Trigonal Al4B2P5Sb from first principles

Al4B2P5Sb was modelled from Ga4B2P5Sb (P3m1; itself made from GaP by substitution) by replacing Ga by Al.

Method
The geometry is from r2SCAN (VASP, 520 eV cutoff) under symmetry constraints. Values from PBEsol (VASP) and the machine-learned potential PET-OMat-S follow a separate relaxation.

Computing times, on virtual CPUs of a shared Intel Xeon server
Method | k-points | One run
r2SCAN (VASP) | 9×9×2 | 5.4 min on 1 CPU
PBEsol (VASP) | 9×9×2 | 2.9 min on 1 CPU
rMS-RPBEl (VASP) | 9×9×2 | 5.7 min on 1 CPU
LAK (VASP) | 9×9×2 | 11 min on 1 CPU
M06-SX (VASP) | 8×8×2 | 18 min on 6 CPUs
HSE06 (VASP) | 8×8×2 | 15 min on 6 CPUs
PET-OMat-S | n/a | under 1 s on 1 CPU
One run is the wall time to compute the 12-atom cell from scratch, at fixed geometry with those k-points, plus any analysis of its bands, orbitals and charges, which differs between methods. M06-SX (VASP) takes its exact exchange from every second k-point along each axis. HSE06 (VASP) takes its exact exchange from every second k-point along each axis.

In a related crystal, the density of states within 0.4 eV of E_F still moved on a denser k-mesh. The formation energy's elemental references include orthorhombic P. The density of states is a broadened average over interpolated bands, and can be 20% or more from the value at the Fermi level itself.

Structure
The crystal is trigonal (P3m1). Its primitive cell in extended XYZ format, in Å:
12
Lattice="3.7093 0 0 -1.8547 3.2124 0 0 0 18.7863" pbc="T T T"
B 1.855 1.071 6.502
B 0 0 9.05
P 0 0 2.665
P 0 2.142 5.908
P 1.855 1.071 8.45
P 0 0 11.032
P 1.855 1.071 18.223
Al 0 0 0.321
Al 0 2.142 3.545
Al 0 2.142 11.889
Al 1.855 1.071 15.9
Sb 0 2.142 14.536

Stability
At 0 K, PET-OMat-S finds no imaginary vibration in a supercell of 48 atoms.

Properties
Property | r2SCAN | PBEsol | PET-OMat-S
Formation energy (eV/atom) | −0.241 | −0.134 | −0.173
Volume per atom (Å³) | 18.65 | 18.45 | 18.82
Bulk modulus (GPa) | n/a | n/a | 83
Density of states within 0.4 eV of E_F (states/eV per atom) | 0.11 | 0.14 | n/a

It has no band gap in r2SCAN. It has none in M06-SX or HSE06 either.